Relaxed structures from a DFT study of B on O's site in GeO2 (P42/mnm)

They can include metastable forms and reference structures, such as a clean host or a free molecule. Learned potentials proposed many of the starting structures, and made any amorphous part.

A periodic cell (BGe32O63, charge +2, atomic moments summing to 0.8 μB), relaxed in r2SCAN:
96
Lattice="0 8.8233 -5.7402 8.8233 0 -5.7402 -8.8233 0 -5.7402" pbc="T T T"
O 0.9 7.999 -15.792
O -1.348 7.492 -14.38
O 1.324 5.755 -14.346
O 3.045 7.471 -14.345
Ge 4.398 8.81 -14.323
O 0.62 3.446 -13.014
O -0.872 5.305 -12.921
Ge -2.21 6.62 -12.913
Ge 2.198 6.609 -12.914
O -3.528 7.928 -12.916
O 0.837 7.941 -12.909
O 5.232 7.935 -12.9
O -1.427 3.136 -11.475
Ge -4.437 4.426 -11.458
Ge -0.064 4.455 -11.463
Ge 4.456 4.45 -11.459
O -3.079 5.741 -11.475
O 1.352 5.695 -11.501
O 5.762 5.762 -11.472
O -5.741 7.457 -11.47
O -1.357 7.462 -11.474
O 3.038 7.471 -11.477
O 7.409 7.503 -11.51
O 3.129 3.157 -11.37
Ge -4.341 8.746 -11.438
O -0.78 0.904 -10.085
O 0.796 3.546 -10.071
O 0.859 7.923 -10.082
O 5.251 7.954 -10.062
Ge -2.218 2.213 -10.042
Ge 2.168 2.173 -9.988
O -3.594 3.523 -10.035
O 5.281 3.562 -10.019
O -5.299 5.244 -10.02
O -0.867 5.308 -10.023
O 3.576 5.308 -10.031
Ge -6.605 6.596 -10.041
Ge -2.222 6.598 -10.049
Ge 2.21 6.588 -10.049
Ge 6.575 6.62 -10.028
O -3.532 7.931 -10.001
Ge 8.741 4.496 -8.669
Ge -0.021 8.695 -8.699
Ge 0.003 0.008 -8.59
O -3.048 1.317 -8.621
O -1.363 3.063 -8.609
O 3.031 3.064 -8.594
O 7.429 3.082 -8.624
Ge -4.422 4.393 -8.595
Ge -0.014 4.407 -8.607
Ge 4.373 4.411 -8.613
O -3.072 5.732 -8.616
O 1.329 5.773 -8.605
O 5.756 5.751 -8.599
O -1.38 7.49 -8.563
O 3.044 7.489 -8.605
Ge 4.443 8.781 -8.624
O 1.331 1.325 -8.531
O -5.78 3.019 -8.546
B -8.18 2.009 -7.449
O -0.881 0.849 -7.175
O 3.556 0.876 -7.156
Ge -2.207 2.196 -7.17
Ge 6.513 2.307 -7.167
O -3.567 3.53 -7.164
O 0.849 3.564 -7.176
O 5.198 3.563 -7.168
O -5.261 5.272 -7.171
O -0.879 5.278 -7.179
O 3.535 5.267 -7.167
Ge -2.261 6.58 -7.185
Ge 2.224 6.604 -7.17
O 0.872 8.034 -7.166
O -5.17 0.761 -7.144
Ge 2.191 2.212 -7.144
Ge -6.256 2.142 -6.963
Ge -0.016 0.002 -5.758
O 5.81 1.304 -5.755
Ge -0.014 4.411 -5.761
Ge 4.374 0.003 -5.735
O -3.073 1.335 -5.735
O 1.324 1.357 -5.71
O -1.352 3.054 -5.733
O 3.046 3.075 -5.717
O 1.315 5.795 -5.745
Ge -0.069 8.678 -5.697
O -0.891 5.315 -4.351
O -5.23 0.83 -4.297
O -0.934 0.785 -4.319
O 3.522 0.863 -4.272
Ge -2.227 2.191 -4.305
Ge 2.185 2.245 -4.294
O 0.844 3.608 -4.308
O 1.069 1.43 -2.985
O -3.015 1.304 -2.822
O -0.525 1.153 -1.357

A periodic cell (BGe32O63, charge +1), relaxed in r2SCAN:
96
Lattice="0 8.8233 -5.7402 8.8233 0 -5.7402 -8.8233 0 -5.7402" pbc="T T T"
Ge 0.09 8.813 -17.112
O 0.853 7.908 -15.709
O 1.342 5.73 -14.329
O -1.374 7.48 -14.347
O 3.055 7.46 -14.331
Ge -0.032 8.8 -14.294
Ge 4.405 8.807 -14.32
O 0.613 3.478 -13.03
O -0.884 5.308 -12.917
Ge -2.239 6.599 -12.913
Ge 2.199 6.607 -12.906
O -3.544 7.922 -12.905
O 0.822 7.919 -12.881
O 5.246 7.945 -12.891
O -1.422 3.127 -11.469
Ge 4.445 4.441 -11.459
Ge -0.064 4.452 -11.466
O -3.086 5.733 -11.469
O 1.353 5.695 -11.495
O 5.774 5.778 -11.471
O -5.756 7.462 -11.458
O -1.368 7.454 -11.472
O 3.042 7.471 -11.473
O 7.483 7.559 -11.5
O 3.127 3.129 -11.379
Ge -4.351 8.75 -11.428
Ge 2.011 1.996 -10.091
O 0.778 3.548 -10.073
O 0.859 7.929 -10.071
O 5.259 7.97 -10.06
O -0.856 0.872 -10.008
Ge -2.221 2.204 -10.03
O -3.579 3.535 -10.041
O 5.281 3.559 -10.027
O -5.285 5.255 -10.025
O -0.87 5.31 -10.022
O 3.57 5.303 -10.04
Ge -6.612 6.588 -10.027
Ge -2.216 6.602 -10.041
Ge 2.21 6.587 -10.048
Ge 6.597 6.645 -10.038
O -3.528 7.923 -9.999
Ge 8.735 4.506 -8.671
Ge -0.01 8.715 -8.678
O -3.077 1.333 -8.603
O -5.75 3.039 -8.595
O 2.995 3.025 -8.649
O -1.372 3.069 -8.599
O 7.421 3.097 -8.635
Ge -4.398 4.416 -8.6
Ge -0.009 4.404 -8.612
Ge 4.333 4.368 -8.627
O 5.744 5.745 -8.615
O -3.053 5.752 -8.594
O 1.331 5.775 -8.606
O -1.364 7.502 -8.56
O 3.056 7.48 -8.61
Ge 4.439 8.781 -8.617
O 1.297 1.284 -8.505
B -8.122 2.037 -7.494
O -0.905 0.838 -7.15
O 3.558 0.87 -7.157
Ge -2.211 2.201 -7.163
Ge 2.195 2.212 -7.186
Ge 6.536 2.304 -7.168
O -3.562 3.54 -7.163
O 0.845 3.561 -7.181
O 5.197 3.551 -7.178
O -5.257 5.271 -7.169
O -0.867 5.284 -7.179
O 3.529 5.262 -7.176
Ge -2.213 6.623 -7.154
Ge 2.219 6.614 -7.169
O 0.905 8.049 -7.172
O -5.182 0.754 -7.142
Ge -6.232 2.175 -7.015
O 5.805 1.318 -5.755
Ge -0.008 4.418 -5.766
Ge -0.023 -0.001 -5.741
Ge 4.38 0.009 -5.733
O -3.084 1.341 -5.732
O 1.324 1.36 -5.731
O -1.351 3.057 -5.73
O 3.05 3.075 -5.741
Ge 4.386 4.421 -5.729
O 1.329 5.787 -5.747
O -0.882 5.327 -4.355
O -5.217 0.811 -4.283
O -0.953 0.774 -4.317
O 3.52 0.862 -4.276
Ge -2.23 2.19 -4.304
Ge 2.185 2.251 -4.324
O 0.85 3.624 -4.319
O 1.047 1.46 -3.059
O -3.004 1.301 -2.816
O -0.48 1.19 -1.381

A periodic cell (BGe32O63, atomic moments summing to 0.9 μB), relaxed in r2SCAN:
96
Lattice="0 8.8233 -5.7402 8.8233 0 -5.7402 -8.8233 0 -5.7402" pbc="T T T"
O 0.826 7.838 -15.638
O -1.386 7.48 -14.322
O 3.064 7.453 -14.325
Ge -0.037 8.8 -14.286
Ge 4.41 8.8 -14.316
O 0.597 3.467 -13.052
O -0.886 5.308 -12.911
Ge -2.247 6.599 -12.911
Ge 2.201 6.605 -12.905
O -3.56 7.92 -12.899
O 0.821 7.916 -12.871
O 5.249 7.949 -12.888
O -1.408 3.106 -11.469
Ge -0.068 4.444 -11.467
Ge 4.462 4.462 -11.465
O -3.088 5.727 -11.47
O 1.356 5.685 -11.5
O 5.782 5.783 -11.467
O -5.781 7.47 -11.455
O -1.38 7.458 -11.472
O 3.043 7.473 -11.472
O 7.487 7.556 -11.494
Ge -0.022 8.821 -11.477
O 3.15 3.171 -11.396
Ge -4.366 8.751 -11.426
Ge 0.243 0.072 -11.337
Ge 2.052 2.036 -10.072
O 0.769 3.552 -10.07
Ge 2.209 6.584 -10.051
Ge 6.625 6.68 -10.051
O 0.847 7.913 -10.08
O 5.259 7.98 -10.053
Ge -2.211 2.184 -10.023
O -3.575 3.531 -10.04
O 5.275 3.561 -10.032
O -5.28 5.255 -10.026
O -0.876 5.31 -10.028
O 3.578 5.31 -10.041
Ge -6.622 6.584 -10.018
Ge -2.225 6.595 -10.038
O -3.539 7.912 -10.005
O -0.901 0.856 -9.942
O 7.39 3.141 -8.658
Ge 8.727 4.511 -8.675
Ge -0.025 8.707 -8.676
O -3.103 1.346 -8.587
O -5.754 3.038 -8.575
O 3.004 3.035 -8.634
O -1.384 3.081 -8.592
Ge -4.397 4.412 -8.596
Ge -0.014 4.403 -8.614
Ge 4.353 4.384 -8.626
O -7.462 5.696 -8.573
O -3.051 5.749 -8.586
O 1.353 5.737 -8.623
O 5.75 5.75 -8.623
O -1.388 7.502 -8.58
O 3.069 7.47 -8.622
Ge 4.427 8.786 -8.611
O 1.304 1.282 -8.497
O 0.887 7.967 -7.256
O 3.558 0.869 -7.155
Ge -2.215 2.204 -7.161
Ge 2.192 2.206 -7.179
Ge 6.556 2.284 -7.18
O 5.21 3.549 -7.177
O -3.55 3.55 -7.163
O 0.84 3.552 -7.18
O -5.244 5.289 -7.172
O -0.854 5.289 -7.182
O 3.538 5.27 -7.174
Ge 2.202 6.615 -7.182
O -5.204 0.756 -7.135
O -0.903 0.845 -7.138
Ge -2.192 6.639 -7.141
Ge -6.275 2.172 -6.976
O 5.795 1.326 -5.756
Ge -0.004 4.421 -5.766
Ge 4.387 0.013 -5.731
O -3.088 1.34 -5.734
O 1.331 1.356 -5.726
O -1.357 3.067 -5.733
O 3.05 3.077 -5.738
Ge 4.389 4.414 -5.73
O 1.346 5.764 -5.746
O -0.871 5.338 -4.357
O -5.204 0.807 -4.272
O -0.944 0.79 -4.325
O 3.523 0.865 -4.278
Ge -2.234 2.196 -4.309
Ge 2.194 2.254 -4.315
O 0.842 3.612 -4.319
O 1.09 1.435 -3.066
O -3.018 1.309 -2.831
B 0.658 2.026 -1.793
O -0.56 1.21 -1.531

A periodic cell (BGe78O155, charge -1), relaxed in r2SCAN:
234
Lattice="0 13.235 2.8701 -13.235 0 2.8701 8.8233 4.4117 11.4803" pbc="T T T"
O -5.268 0.856 1.434
Ge -2.204 2.194 1.445
O -0.881 5.293 1.435
O -0.95 0.806 1.501
B -11.925 1.307 2.87
O -7.45 1.35 2.869
O -3.098 1.371 2.889
O -10.088 3.148 2.87
O -5.746 3.068 2.869
O -1.353 3.071 2.879
Ge -8.806 4.429 2.87
Ge -4.406 4.415 2.869
Ge -0.012 4.43 2.874
O -7.465 5.77 2.87
O -3.068 5.77 2.871
O 1.344 5.778 2.875
O -5.755 7.481 2.87
O -1.352 7.487 2.872
Ge -4.408 8.827 2.87
Ge 0.002 8.828 2.871
O -3.067 10.168 2.87
O -1.37 11.866 2.87
Ge -0.057 13.177 2.871
O 1.339 1.342 2.953
O -9.615 0.849 4.315
Ge -11.012 2.228 4.321
Ge -6.612 2.216 4.308
Ge -2.207 2.207 4.311
Ge 2.197 2.2 4.322
O -12.387 3.622 4.318
O -7.929 3.58 4.322
O -3.548 3.564 4.309
O 0.858 3.569 4.31
O -9.657 5.308 4.321
O -5.268 5.277 4.304
O -0.864 5.282 4.311
Ge -11.021 6.626 4.309
Ge -6.614 6.625 4.309
Ge -2.207 6.624 4.304
Ge 2.206 6.625 4.306
O -7.963 7.97 4.306
O -3.553 7.967 4.306
O 0.854 7.966 4.309
O -9.674 9.695 4.307
O -5.266 9.679 4.307
O -0.86 9.682 4.311
Ge -6.606 11.024 4.307
Ge -2.213 11.023 4.32
O -3.553 12.377 4.309
O 0.804 12.283 4.372
O -5.747 3.065 5.744
O -1.346 3.069 5.744
O 3.063 3.065 5.743
Ge -8.821 4.418 5.74
Ge -4.411 4.416 5.739
Ge 0.003 4.416 5.74
O -7.471 5.769 5.744
O -3.065 5.765 5.737
O 1.347 5.766 5.741
O -10.173 7.495 5.747
O -5.756 7.482 5.742
O -1.348 7.481 5.741
O 3.065 7.482 5.741
Ge -8.822 8.832 5.742
Ge -4.41 8.821 5.743
Ge 0.003 8.824 5.746
O -11.881 10.159 5.74
O -7.462 10.161 5.741
O -3.071 10.163 5.748
O -10.203 11.919 5.74
O -5.745 11.88 5.742
Ge -8.79 13.229 5.74
Ge -4.411 13.24 5.745
O -10.17 3.068 5.753
O 1.37 10.136 5.759
O -1.362 11.873 5.762
Ge 0.005 13.242 5.758
Ge -6.616 2.207 7.172
Ge -2.204 2.208 7.175
O -7.964 3.556 7.175
O -3.551 3.555 7.169
O 0.862 3.557 7.178
O 5.264 3.553 7.168
O -9.683 5.277 7.175
O -5.272 5.274 7.169
O -0.854 5.274 7.173
O 3.546 5.268 7.169
Ge -6.619 6.622 7.176
Ge -2.204 6.618 7.17
Ge 2.208 6.619 7.175
O -7.966 7.971 7.177
O -3.552 7.964 7.176
O 0.856 7.957 7.182
O -9.676 9.695 7.175
O -5.266 9.679 7.179
O -0.859 9.676 7.183
O 3.559 9.684 7.18
Ge -11.043 11.031 7.184
Ge -6.607 11.024 7.176
Ge -2.208 11.028 7.184
Ge 2.204 11.028 7.18
O -7.945 12.354 7.175
O -3.556 12.377 7.181
O 0.847 12.359 7.199
O -5.274 14.092 7.181
O -0.877 14.083 7.199
O -5.762 3.063 8.602
O -1.343 3.066 8.607
O 3.069 3.064 8.609
Ge -8.826 4.415 8.605
Ge -4.413 4.411 8.6
Ge 0.004 4.415 8.61
Ge 4.413 4.415 8.604
O -7.483 5.765 8.605
O -3.066 5.756 8.587
O 1.354 5.759 8.609
O 5.726 5.781 8.591
O -5.76 7.479 8.607
O -1.346 7.475 8.607
O 3.071 7.477 8.609
Ge -8.824 8.832 8.611
Ge -4.409 8.822 8.613
Ge 0.003 8.821 8.616
Ge 4.42 8.824 8.61
O -7.47 10.169 8.612
O -3.065 10.171 8.613
O 1.353 10.164 8.616
O -10.167 11.882 8.619
O -5.753 11.885 8.613
O -1.349 11.885 8.619
O 3.067 11.887 8.614
Ge -8.809 13.224 8.612
Ge -4.412 13.237 8.613
Ge -0.002 13.233 8.621
Ge 4.409 13.238 8.607
O -7.463 14.581 8.613
O -3.069 14.588 8.616
O 1.344 14.581 8.634
O -3.564 3.535 10.022
O 0.87 3.548 10.04
O -5.288 5.26 10.021
O -0.842 5.27 10.04
O 3.555 5.266 10.042
Ge -6.619 6.617 10.04
Ge -2.212 6.609 10.027
Ge 2.214 6.618 10.044
Ge 6.62 6.604 10.037
O -7.963 7.971 10.04
O -3.553 7.976 10.042
O 0.865 7.963 10.046
O 5.283 7.971 10.046
O -5.273 9.688 10.042
O -0.856 9.683 10.046
O 3.559 9.682 10.044
Ge -6.616 11.031 10.045
Ge -2.205 11.031 10.048
Ge 2.21 11.028 10.045
O -7.959 12.373 10.049
O -3.553 12.378 10.044
O 5.267 12.38 10.042
O -9.671 14.094 10.048
O -5.269 14.094 10.047
O 3.553 14.095 10.045
O 0.862 12.374 10.052
O -0.857 14.096 10.052
Ge 2.206 15.442 10.05
O -3.07 5.75 11.397
Ge -4.406 4.417 11.462
Ge 0.018 4.4 11.477
Ge 4.416 4.414 11.48
O 1.366 5.756 11.475
O 5.748 5.766 11.48
O 7.506 7.446 11.481
O -5.765 7.481 11.472
O -1.344 7.477 11.467
O 3.083 7.474 11.473
Ge -4.422 8.838 11.479
Ge 0.006 8.826 11.481
Ge 4.42 8.825 11.479
O -7.478 10.177 11.478
O -3.065 10.183 11.478
O 1.358 10.176 11.476
O 5.75 10.184 11.479
O -5.762 11.893 11.478
O -1.348 11.9 11.477
O 3.07 11.891 11.479
Ge -4.41 13.235 11.478
Ge 0.004 13.236 11.482
Ge 4.41 13.237 11.478
O -7.476 14.581 11.477
O -3.059 14.578 11.475
O 1.352 14.582 11.484
O 5.751 14.576 11.473
O -5.361 5.218 12.849
O -0.788 5.26 12.903
Ge -2.185 6.634 12.898
Ge 2.215 6.626 12.911
O -3.564 8.03 12.905
O 0.896 7.989 12.899
O 5.283 7.974 12.913
O -5.292 9.702 12.915
O -0.832 9.718 12.899
O 3.559 9.685 12.915
Ge -6.623 11.039 12.914
Ge -2.197 11.035 12.913
Ge 2.213 11.033 12.912
Ge 6.612 11.041 12.914
O -3.555 12.372 12.91
O 0.865 12.379 12.917
O 5.268 12.381 12.914
O -5.27 14.091 12.91
O -0.848 14.099 12.912
O 3.555 14.094 12.915
O 7.965 14.095 12.911
Ge -6.62 15.439 12.907
Ge -2.205 15.441 12.91
Ge 2.212 15.44 12.917
Ge 6.611 15.434 12.901
O 5.27 16.787 12.91
O -5.766 11.902 14.349
Ge -4.407 13.236 14.346
O -3.04 14.549 14.331
O 1.357 14.578 14.349
O -5.775 16.285 14.329
O -1.341 16.295 14.342
O 3.075 16.295 14.349
Ge -4.418 8.856 14.351
O -3.061 10.195 14.351
O -1.344 11.901 14.351
Ge 0.002 13.241 14.351
O -3.608 16.694 15.719
O -3.555 12.379 15.786
Ge -2.219 15.443 15.776
O 0.881 16.765 15.785

A periodic cell (BGe78O155, charge +1), relaxed in r2SCAN:
234
Lattice="0 13.235 2.8701 -13.235 0 2.8701 8.8233 4.4117 11.4803" pbc="T T T"
O -5.245 0.863 1.428
Ge -2.213 2.208 1.448
O -0.852 0.868 1.474
O -0.883 5.311 1.45
O -7.449 1.325 2.874
O -3.068 1.346 2.874
O -5.755 3.065 2.872
O -1.362 3.069 2.879
Ge -4.41 4.412 2.875
Ge -0.007 4.409 2.868
Ge -8.777 4.451 2.892
O -7.458 5.773 2.869
O -3.073 5.767 2.87
O 1.341 5.753 2.864
O -5.754 7.485 2.881
O -1.353 7.494 2.874
Ge -4.401 8.821 2.875
Ge 0.007 8.823 2.873
O -3.039 10.184 2.883
O 1.302 1.297 2.97
O -10.088 3.122 2.969
O -9.638 0.802 4.297
Ge -11.207 2.015 4.261
Ge -6.61 2.206 4.312
Ge -2.215 2.206 4.316
Ge 2.207 2.217 4.301
O -12.447 3.557 4.269
O -7.927 3.57 4.319
O -3.554 3.554 4.307
O 0.849 3.557 4.307
O -9.667 5.292 4.314
O -5.269 5.268 4.306
O -0.861 5.273 4.304
Ge -11.031 6.604 4.307
Ge -6.612 6.611 4.322
Ge -2.2 6.615 4.303
Ge 2.203 6.611 4.302
O -7.964 7.953 4.307
O -3.542 7.965 4.302
O 0.857 7.965 4.306
O -9.672 9.671 4.307
O -5.25 9.679 4.303
O -0.842 9.704 4.303
Ge -6.59 11 4.307
Ge -2.182 11.051 4.307
O -3.535 12.385 4.303
O 0.869 12.323 4.386
O -10.227 3.016 5.689
O -5.748 3.057 5.747
O -1.353 3.067 5.747
O 3.055 3.07 5.749
Ge -8.867 4.361 5.732
Ge -4.412 4.409 5.737
Ge -0.003 4.411 5.74
O -7.486 5.749 5.744
O -3.066 5.759 5.735
O 1.345 5.758 5.743
O -10.179 7.478 5.741
O -5.753 7.478 5.742
O -1.346 7.48 5.737
O 3.061 7.467 5.739
Ge -8.815 8.806 5.743
Ge -4.392 8.817 5.733
Ge 0 8.823 5.744
O -7.459 10.147 5.743
O -11.885 10.182 5.739
O -3.054 10.175 5.735
O -5.741 11.873 5.741
Ge -4.407 13.228 5.747
O 1.358 10.149 5.754
O -10.157 11.872 5.753
O -1.353 11.892 5.755
Ge -13.111 13.243 5.849
Ge -8.733 13.151 5.785
Ge -0.024 13.222 5.802
Ge -6.621 2.201 7.174
Ge -2.21 2.206 7.179
O -7.986 3.534 7.173
O -3.548 3.561 7.176
O 0.85 3.56 7.183
O 5.274 3.558 7.179
O -9.703 5.248 7.167
O -5.277 5.27 7.164
O -0.866 5.275 7.176
O 3.567 5.278 7.187
Ge -6.628 6.608 7.165
Ge -2.208 6.615 7.164
Ge 2.201 6.615 7.178
O -7.964 7.957 7.179
O -3.543 7.964 7.167
O 0.855 7.96 7.18
O -9.674 9.666 7.176
O -5.259 9.67 7.165
O -0.856 9.684 7.179
O 3.545 9.684 7.17
Ge -11.005 10.998 7.194
Ge -6.594 11.001 7.181
Ge -2.21 11.025 7.183
Ge 2.198 11.031 7.184
O -7.924 12.329 7.212
O 0.837 12.349 7.214
O -3.549 12.376 7.182
O -5.265 14.092 7.177
O -0.892 14.082 7.214
O -5.757 3.053 8.605
O -1.343 3.061 8.614
O 3.064 3.065 8.613
Ge -8.834 4.407 8.606
Ge -4.423 4.421 8.586
Ge -0.018 4.424 8.611
Ge 4.411 4.403 8.617
O -7.5 5.759 8.599
O -3.075 5.779 8.608
O 1.34 5.758 8.62
O -5.759 7.461 8.61
O -1.341 7.481 8.603
O 3.056 7.48 8.612
Ge -8.822 8.81 8.613
Ge -4.412 8.818 8.589
Ge 0.008 8.832 8.612
Ge 4.383 8.848 8.6
O -7.478 10.157 8.614
O -3.071 10.174 8.609
O 1.352 10.168 8.623
O -10.163 11.875 8.627
O -5.757 11.887 8.611
O -1.351 11.883 8.624
O 3.06 11.894 8.617
Ge -8.824 13.236 8.62
Ge -4.414 13.232 8.615
Ge -0.005 13.239 8.634
Ge 4.392 13.252 8.615
O -7.468 14.576 8.612
O -3.076 14.588 8.622
O 1.343 14.586 8.623
O 5.815 5.724 8.651
O -3.534 3.54 10.011
O 0.869 3.543 10.025
O -5.356 5.19 10.019
O 3.571 5.279 10.049
Ge -6.639 6.6 10.031
Ge 2.207 6.62 10.047
Ge -2.204 6.666 10.022
Ge 6.539 6.727 10.043
O -3.553 8.031 10.036
O 0.861 7.966 10.05
O 5.22 7.995 10.046
O -5.304 9.719 9.996
O 3.54 9.697 10.049
Ge -2.211 11.029 10.046
Ge -6.649 11.058 10.039
O 5.257 12.396 10.049
O -5.272 14.091 10.049
Ge 2.19 15.446 10.05
O -0.889 5.259 10.08
O -7.989 7.947 10.053
O -0.866 9.672 10.054
Ge 2.204 11.043 10.052
O -7.976 12.386 10.055
O -3.558 12.372 10.053
O 0.855 12.375 10.06
O -9.682 14.099 10.052
O -0.862 14.095 10.062
O 3.55 14.11 10.054
O -3.355 5.879 11.279
Ge -4.411 4.309 11.409
O -5.822 7.518 11.444
Ge -4.499 8.931 11.421
Ge 0.062 4.357 11.463
Ge 4.422 4.404 11.479
O 1.361 5.745 11.481
O 5.825 5.734 11.451
O -1.321 7.451 11.491
O 3.061 7.481 11.483
O 7.416 7.535 11.486
Ge 0.023 8.842 11.482
Ge 4.386 8.853 11.495
O -7.489 10.18 11.479
O -3.076 10.168 11.49
O 1.358 10.179 11.491
O 5.741 10.188 11.484
O -5.774 11.901 11.48
O -1.352 11.884 11.484
O 3.069 11.903 11.486
O 7.457 11.914 11.484
Ge -4.417 13.239 11.482
Ge -0.001 13.233 11.488
Ge 4.41 13.255 11.483
O -7.481 14.58 11.482
O -3.06 14.576 11.485
O 1.35 14.576 11.49
O 5.775 14.595 11.488
B -3.693 6.458 12.588
O -3.796 7.902 12.796
O -0.736 5.164 12.941
Ge 2.222 6.612 12.92
O 0.856 7.952 12.919
O 5.254 7.961 12.911
O -5.303 9.737 12.914
O -0.85 9.681 12.916
O 3.547 9.692 12.928
Ge -2.205 11.031 12.915
Ge -6.65 11.066 12.918
Ge 2.219 11.051 12.922
Ge 6.603 11.052 12.921
O -3.559 12.38 12.92
O 0.855 12.37 12.92
O 5.272 12.395 12.917
O -5.265 14.115 12.925
O -0.856 14.081 12.927
O 3.571 14.104 12.924
O 7.98 14.111 12.922
Ge -6.63 15.44 12.906
Ge -2.184 15.421 12.912
Ge 2.219 15.43 12.916
Ge 6.626 15.44 12.938
O 5.271 16.775 12.919
O -4.876 5.605 12.955
Ge -1.798 6.581 13.067
O -3.067 10.133 14.327
O 1.361 14.567 14.347
O 3.074 16.295 14.348
O 7.512 16.376 14.33
Ge -4.481 8.88 14.365
O -1.357 11.879 14.354
Ge -4.413 13.239 14.354
Ge 0.01 13.223 14.358
O -3.069 14.605 14.359
O -5.768 16.324 14.384
O -1.328 16.29 14.35
O -3.556 12.371 15.78
Ge -2.176 15.428 15.793
O 0.902 16.737 15.788
O -3.488 16.869 15.78
